Relaxed structures: BaFePtP2

A uniaxial stress strained BaFePtP2 along [110]. Positive strain is tensile. The atoms and the rest of the lattice relaxed, so that the only stress is the imposed one.

BaFePtP2 (F222), spin-polarized, relaxed in HSE06:
{"group": "F222", "cell": {"a": 5.781, "b": 5.791, "c": 12.146}, "sites": [["Ba", "4a", 0, 0, 0], ["Fe", "4c", 0.25, 0.25, 0.25], ["P", "8g", 0, 0, 0.3501], ["Pt", "4d", 0.25, 0.25, 0.75]]}

BaFePtP2 (F222), -1.5% uniaxial strain along [110], spin-polarized, relaxed in PBEsol:
{"group": "F222", "cell": {"a": 5.479, "b": 5.566, "c": 12.367}, "sites": [["Ba", "4a", 0, 0, 0], ["Fe", "4c", 0.25, 0.25, 0.25], ["P", "8g", 0, 0, 0.3505], ["Pt", "4d", 0.25, 0.25, 0.75]]}

BaFePtP2 (F222), -1.5% uniaxial strain along [110], spin-polarized, relaxed in HSE06:
{"group": "F222", "cell": {"a": 5.694, "b": 5.832, "c": 12.2}, "sites": [["Ba", "4a", 0, 0, 0], ["Fe", "4c", 0.25, 0.25, 0.25], ["P", "8g", 0, 0, 0.3505], ["Pt", "4d", 0.25, 0.25, 0.75]]}

BaFePtP2 (F222), -3% uniaxial strain along [110], spin-polarized, relaxed in PBEsol:
{"group": "F222", "cell": {"a": 5.395, "b": 5.429, "c": 12.632}, "sites": [["Ba", "4a", 0, 0, 0], ["Fe", "4c", 0.25, 0.25, 0.25], ["P", "8g", 0, 0, 0.3521], ["Pt", "4d", 0.25, 0.25, 0.75]]}

BaFePtP2 (F222), -3% uniaxial strain along [110], spin-polarized, relaxed in HSE06 (doubtful: it relaxed to a cell whose proportions differ from the given one's by over 8%):
{"group": "F222", "cell": {"a": 5.607, "b": 5.874, "c": 12.265}, "sites": [["Ba", "4a", 0, 0, 0], ["Fe", "4c", 0.25, 0.25, 0.25], ["P", "8g", 0, 0, 0.351], ["Pt", "4d", 0.25, 0.25, 0.75]]}

BaFePtP2 (F222), -4.5% uniaxial strain along [110], spin-polarized, relaxed in PBEsol:
{"group": "F222", "cell": {"a": 5.312, "b": 5.439, "c": 12.713}, "sites": [["Ba", "4a", 0, 0, 0], ["Fe", "4c", 0.25, 0.25, 0.25], ["P", "8g", 0, 0, 0.3523], ["Pt", "4d", 0.25, 0.25, 0.75]]}

BaFePtP2 (F222), -4.5% uniaxial strain along [110], spin-polarized, relaxed in HSE06 (doubtful: it relaxed to a cell whose proportions differ from the given one's by over 8%):
{"group": "F222", "cell": {"a": 5.52, "b": 5.911, "c": 12.359}, "sites": [["Ba", "4a", 0, 0, 0], ["Fe", "4c", 0.25, 0.25, 0.25], ["P", "8g", 0, 0, 0.3518], ["Pt", "4d", 0.25, 0.25, 0.75]]}

BaFePtP2 (F222), -4.5% uniaxial strain along [110], other dimensions held, spin-polarized, relaxed in PBEsol:
{"group": "F222", "cell": {"a": 5.312, "b": 5.561, "c": 12.272}, "sites": [["Ba", "4a", 0, 0, 0], ["Fe", "4c", 0.25, 0.25, 0.25], ["P", "8g", 0, 0, 0.3528], ["Pt", "4d", 0.25, 0.25, 0.75]]}

BaFePtP2 (F222), -4.5% uniaxial strain along [110], other dimensions held, spin-polarized, relaxed in HSE06:
{"group": "F222", "cell": {"a": 5.52, "b": 5.79, "c": 12.148}, "sites": [["Ba", "4a", 0, 0, 0], ["Fe", "4c", 0.25, 0.25, 0.25], ["P", "8g", 0, 0, 0.3539], ["Pt", "4d", 0.25, 0.25, 0.75]]}
